Computed properties of Cr6CoRh (Pm-3)

Cr6CoRh was derived from Cr3Rh (Pm-3n) by making a 1 + 1 superlattice of Rh and Co (001) planes.

VASP relaxed the cell in r2SCAN, with PBE PAW potentials (Cr, Co, Rh_pv), a 450 eV cutoff, Gaussian smearing of 0.1 eV. That geometry also served for revTPSS (VASP). A copy was also relaxed with PBEsol (VASP) and the machine-learned potential MACE-MPA-0.

Computing times, on virtual CPUs of a shared AMD EPYC server
Method | k-points | One run
r2SCAN (VASP) | 8×8×8 | not given
r2SCAN (GPAW) | 8×8×8 | 5.1 min on 8 CPUs
PBEsol (VASP) | 8×8×8 | not given
revTPSS (VASP) | 8×8×8 | not given
MS0 (VASP) | 8×8×8 | not given
MACE-MPA-0 | n/a | under 1 s on 1 CPU
PBEsol+DMFT (w2dynamics) | 8×8×8 | not given
One run is the wall time to compute the 8-atom cell from scratch, at fixed geometry with those k-points, plus any analysis of its bands, orbitals and charges, which differs between methods. DMFT's k-points and times are for primitive cells, which can have fewer atoms, and one run covers its bands and all the iterations of its loop.

r2SCAN tends to overstate a metal's moments. The density of states is a broadened average over interpolated bands, and can be 20% or more from the value at the Fermi level itself. The spins were started parallel, and another order may lie lower.

The crystal is cubic (Pm-3). Its primitive cell in fractional coordinates:
a, b, c = 4.535, 4.535, 4.535 Å; α, β, γ = 90°, 90°, 90°
Cr 0.7681 0 0.5
Cr 0.2319 0 0.5
Cr 0.5 0.2319 0
Cr 0.5 0.7681 0
Cr 0 0.5 0.7681
Cr 0 0.5 0.2319
Co 0 0 0
Rh 0.5 0.5 0.5

At 0 K, MACE-MPA-0 finds no imaginary vibration in a supercell of 64 atoms. In r2SCAN it is unstable against its elements.

Property | r2SCAN | PBEsol | MACE-MPA-0 | revTPSS
Formation energy (eV/atom) | 0.291 | 0.053 | 0.073 | n/a
Spin moment per atom (μB) | 0.50 | 0.24 | n/a | 0.35
Volume per atom (Å³) | 11.66 | 11.46 | 12.01 | n/a
Bulk modulus (GPa) | n/a | n/a | 168 | n/a
Density of states within 0.4 eV of E_F (states/eV per atom) | 1.03 | 1.37 | n/a | 1.23

It has no band gap in r2SCAN, and the states at the Fermi level are mainly Cr d. MS0 in the program VASP disagrees on the spin moment per atom, giving 0.68 μB. Dynamical mean-field theory (PBEsol+DMFT in w2dynamics; U = 7.3 eV and J = 0.88 eV on Co d; U = 4.5 eV and J = 0.7 eV on Cr d; U = 4.5 eV and J = 0.67 eV on Rh d) describes the paramagnet at 600 K. Such results depend on U and J. The paramagnet is a Fermi liquid. It has a mass enhancement of 1.5 and no large unscreened d moment.